Computed properties of CaZnAsF (P4/nmm)

This crystal was modelled from BaZnAsF (P4/nmm) by replacing Ba by Ca.

Method
VASP relaxed the cell in PBEsol, with PBE PAW potentials (F, Ca_sv, Zn, As), a 520 eV cutoff, Gaussian smearing of 0.02 eV. That geometry also served for G0W0@PBE (VASP). A copy was also relaxed with the machine-learned potential PET-OMAD-S.

Computing times, on virtual CPUs of a shared Intel Xeon server
Method | k-points | One run
PBEsol (VASP) | 6×6×3 | 1.7 min on 1 CPU
r2SCAN+rVV10 (VASP) | 6×6×3 | 7.2 min on 1 CPU
G0W0@PBE (VASP) | 3×3×1 | 8.7 min on 6 CPUs
PET-OMAD-S | n/a | under 1 s on 1 CPU
One run is the wall time to compute the 8-atom cell from scratch, at fixed geometry with those k-points, plus any analysis of its bands, orbitals and charges, which differs between methods.

The G0W0@PBE gap is rough, as its k-mesh is coarse. The thermal expansion is from quasi-harmonic theory to first order, for the perfect crystal. Against 85 measured crystals, PBEsol's mean coefficient was typically 8% off in insulators and 12% in metals, mostly too low, and one time in ten a quarter off or more. The phonons were computed in supercells, with k-meshes of their own. The learned potential's expansion is only a rough guide: typically 10% off PBEsol's, and at times a third or more.

Properties
Property | PBEsol | G0W0@PBE | PET-OMAD-S
Band gap (eV) | 1.07 | 1.87 | n/a
Formation energy (eV/atom) | −1.866 | n/a | n/a
Volume per atom (Å³) | 16.98 | n/a | 16.90
Mean linear thermal expansion coefficient at 300 K (10⁻⁶/K) | 17.3 | n/a | 15.7

In PBEsol the gap is direct; the valence edge is mainly As p; the conduction edge is mainly Zn s. LDA in the program GPAW has no result, as it didn't converge within the allowed steps. The hybrid HSE06@PBE in the program GPAW has no result, as it didn't converge within the allowed steps.

Stability
At 0 K, PBEsol finds no imaginary vibration at the zone centre.

Structure
The crystal is tetragonal (P4/nmm). Its primitive cell in extended XYZ format, in Å:
8
Lattice="3.9526 0 0 0 3.9526 0 0 0 8.6949" pbc="T T T"
F 1.976 1.976 0
F 0 0 0
Zn 1.976 1.976 4.347
Zn 0 0 4.347
As 0 1.976 2.755
As 1.976 0 5.94
Ca 0 1.976 7.431
Ca 1.976 0 1.264